Relaxed structures: Sb3GaSe4Te2

One point defect at a time was put into a sheet of Sb3GaSe4Te2: Te-on-Sb antisite (next to 6 Se); Sb-on-Te antisite (site 2 of 2). The perfect cell has 20 atoms. Its lattice was held, and the atoms relaxed.

A neutral Te-on-Sb antisite (next to 6 Se) in a sheet of Sb3GaSe4Te2, 20-atom cell, relaxed in PBE:
20
Lattice="4.1231 -6.6667 0 4.1231 6.6667 0 0 0 19.8157" pbc="T T F"
Se 4.123 -4.135 5.843
Se 4.123 2.635 5.883
Se 2.1 -0.736 6.479
Se 6.146 -0.736 6.479
Ga 2.066 1.645 6.983
Ga 6.18 1.645 6.983
Te 4.123 -2.075 7.937
Sb 4.123 4.562 7.932
Se 2.037 2.867 9.124
Se 6.21 2.867 9.124
Se 4.123 -0.226 10.202
Se 4.123 6.405 10.287
Sb 4.123 2.128 11.768
Sb 4.123 -4.539 11.854
Sb 2.044 -1.45 11.896
Sb 6.202 -1.45 11.896
Te 2.076 0.947 13.488
Te 6.171 0.947 13.488
Te 4.123 4.367 13.937
Te 4.123 -2.356 13.966

A neutral Sb-on-Te antisite (site 2 of 2) in a sheet of Sb3GaSe4Te2, 20-atom cell, spin-polarized, relaxed in PBE:
20
Lattice="4.1231 -6.6667 0 4.1231 6.6667 0 0 0 19.8157" pbc="T T F"
Se 4.123 2.648 5.791
Se 4.123 -4.073 5.879
Se 2.064 -0.702 6.378
Se 6.182 -0.702 6.378
Ga 2.152 1.659 6.954
Ga 6.095 1.659 6.954
Sb 4.123 -1.932 7.654
Sb 4.123 4.538 8.057
Se 2.117 2.795 9.135
Se 6.13 2.795 9.135
Se 4.123 -0.416 10.253
Se 4.123 6.274 10.291
Sb 4.123 1.991 11.249
Sb 4.123 -4.409 12.094
Sb 2.001 -1.457 12.129
Sb 6.245 -1.457 12.129
Te 2.216 1.058 13.475
Te 6.03 1.058 13.475
Te 4.123 4.29 14.042
Sb 4.123 -2.306 14.096
